Magnetic moments of V3Fe2PbO8 (Ama2)

The starting structure is that of Fe2PbSb3O8 (Ama2), with Sb replaced by V.

VASP relaxed the atoms and the lattice in PBE+U, with PBE PAW potentials (O, V_pv, Fe_pv, Pb_d), a 520 eV cutoff, Gaussian smearing of 0.05 eV, U = 3.25 eV on V d, U = 5.3 eV on Fe d and 3×3×3 k-points along the computed cell's own vectors. r2SCAN was run once at that geometry, with no U, from the same starting spins. The spins are collinear and spin–orbit coupling is left out, so no moment has an orbital part. An atom's moment is the part within a sphere round it, so the atoms' moments needn't add up to the cell's. In a test, such moments on V to Ni lay typically 0.2 to 0.4 μB from measured ordered moments. In a test, a search of spin orders like the one below ended with antiparallel spins for three in four known antiferromagnets, and with parallel ones for seven in eight ferromagnets.

Computing times, on virtual CPUs of a shared Intel Xeon server
Method | k-points | Work | Runs | Total CPU time
PBE+U (VASP) | 3×3×3 | 1 cell of 28 atoms, relaxed | 9 | 18 h
r2SCAN (VASP) | 3×3×3 | 1 cell of 28 atoms, fixed geometry | 1 | 2 h
A total includes any relaxation, mostly from another method's geometry, and further runs for band edges, spin states, other properties or references, whose cells and meshes can differ.

The atoms moved far, or the cell changed much in shape, as it relaxed. So its bonds may not be those of the starting structure. The PBE+U formation energy is against the pure elements, each relaxed by the same method but with no U on V or Fe. It includes the fitted corrections of Wang et al. (2021) that the Materials Project uses: −0.687 eV for each O, −1.700 eV for each V and −2.256 eV for each Fe. In a test on known compounds, such values lay typically 0.05 eV per atom from measured enthalpies, and over 0.18 in one case of ten. It doesn't show whether the crystal is stable against other compounds.

The crystal is orthorhombic (Ama2). Its 28-atom cell in fractional coordinates:
a, b, c = 6.813, 7.986, 7.986 Å; α, β, γ = 84.44°, 90°, 90°
O 0.5 0.7922 0.7922
O 0.014 0.2822 0.6759
O 0.514 0.6759 0.2822
O 0 0.7922 0.7922
O 0.486 0.2822 0.6759
O 0.986 0.6759 0.2822
O 0 0.1386 0.1386
O 0.5 0.1386 0.1386
O 0.25 0.3618 0.3474
O 0.75 0.9407 0.4431
O 0.25 0.4431 0.9407
O 0.75 0.3474 0.3618
O 0.25 0.5759 0.6118
O 0.75 0.0402 0.8527
O 0.25 0.8527 0.0402
O 0.75 0.6118 0.5759
V 0.75 0.8427 0.686
V 0.25 0.686 0.8427
V 0.25 0.3626 0.7232
V 0.75 0.1456 0.2734
V 0.25 0.2734 0.1456
V 0.75 0.7232 0.3626
Fe 0.5 0.4536 0.4536
Fe 0 0.9657 0.9657
Fe 0.5 0.9657 0.9657
Fe 0 0.4536 0.4536
Pb 0.25 0.8481 0.3281
Pb 0.75 0.3281 0.8481

Spin moments in μB, in the same order of atoms:
PBE+U: −0.09 0.05 0.05 −0.09 0.05 0.05 −0.04 −0.04 0.06 −0.03 0.00 0.02 0.03 −0.08 −0.08 0.03 1.89 1.88 −0.97 1.86 −1.86 −0.93 3.73 −3.73 −3.73 3.73 0.00 0.00
r2SCAN: −0.12 0.08 0.08 −0.12 0.08 0.08 −0.06 −0.06 0.13 −0.03 0.00 0.08 0.08 −0.13 −0.13 0.07 1.83 1.81 −0.99 1.75 −1.80 −0.95 3.68 −3.63 −3.63 3.68 0.00 0.00

Net spin moment of the 28-atom cell: PBE+U gives 2.00 μB, r2SCAN gives 2.00 μB
Formation energy: PBE+U gives −1.923 eV/atom
Volume: PBE+U gives 15.45 Å³ per atom

In PBE+U the state given has antiparallel spins that don't cancel, and a gap at the computed k-points. Its spins started with sizes of 3 μB on V and 5 μB on Fe. The crystal was first relaxed from a start with parallel spins, and two other patterns of signs were then tried at that geometry. The lower lay 9 meV per atom of Fe or V below the first state, so it was relaxed in its turn and is the one given. The first had parallel spins, with a net moment of 26.00 μB for this cell. So small a difference leaves the true order open. The relaxation kept the symmetry of the atoms and their starting spins. Any distortions of under 0.02 Å were then averaged out.